Relaxed structures: AlSb

Films of AlSb with (110) faces were cut to different thicknesses. Each has the bulk's composition, and bare surfaces. The in-plane lattice was held at the bulk's, and all atoms relaxed.

The (110) surface of AlSb (F-43m), 4.4 Å film, relaxed in PBEsol (VASP):
4
Lattice="6.1676 0 0 0 4.3611 0 0 0 15.181" pbc="T T F"
Sb 1.801 0 6.215
Al 2.825 2.181 7.345
Al 5.908 0 7.836
Sb 4.885 2.181 8.966

The (110) surface of AlSb (F-43m), 8.7 Å film, relaxed in PBEsol (VASP):
8
Lattice="6.1676 0 0 0 4.3611 0 0 0 19.543" pbc="T T F"
Sb 1.508 0 6.204
Al 2.738 2.181 7.105
Al 0.2 0 8.541
Sb 4.805 2.181 8.761
Sb 1.721 0 10.782
Al 3.284 2.181 11.002
Al 5.822 0 12.438
Sb 4.592 2.181 13.339

The (110) surface of AlSb (F-43m), 13.1 Å film, relaxed in PBEsol (VASP):
12
Lattice="6.1676 0 0 0 4.3611 0 0 0 23.905" pbc="T T F"
Sb 1.449 0 6.219
Al 2.689 2.181 7.091
Al 0.147 0 8.561
Sb 4.764 2.181 8.731
Sb 1.636 0 10.804
Al 3.192 2.181 10.911
Al 0.108 0 12.994
Sb 4.719 2.181 13.101
Sb 1.681 0 15.174
Al 3.231 2.181 15.344
Al 5.773 0 16.814
Sb 4.533 2.181 17.686

The (110) surface of AlSb (F-43m), 17.4 Å film, relaxed in PBEsol (VASP):
16
Lattice="6.1676 0 0 0 4.3611 0 0 0 28.267" pbc="T T F"
Sb 1.42 0 6.225
Al 2.665 2.181 7.086
Al 0.125 0 8.572
Sb 4.741 2.181 8.723
Sb 1.608 0 10.819
Al 3.163 2.181 10.896
Al 0.078 0 13.011
Sb 4.703 2.181 13.073
Sb 1.62 0 15.194
Al 3.162 2.181 15.256
Al 0.079 0 17.371
Sb 4.691 2.181 17.448
Sb 1.657 0 19.544
Al 3.208 2.181 19.695
Al 5.749 0 21.181
Sb 4.504 2.181 22.042
